Relaxed structures: NiH

In NiH, a fraction x of the Ni atoms was replaced by Co. Every composition used one cell of 8 atoms with 4 of these sites, and the atoms and the lattice relaxed.

CoNiH2 (P4/mmm), spin-polarized, relaxed in PBEsol (GPAW):
{"group": "P4/mmm", "cell": {"a": 2.6, "c": 3.654}, "sites": [["Co", "1a", 0, 0, 0], ["H", "1b", 0, 0, 0.5], ["H", "1c", 0.5, 0.5, 0], ["Ni", "1d", 0.5, 0.5, 0.5]]}
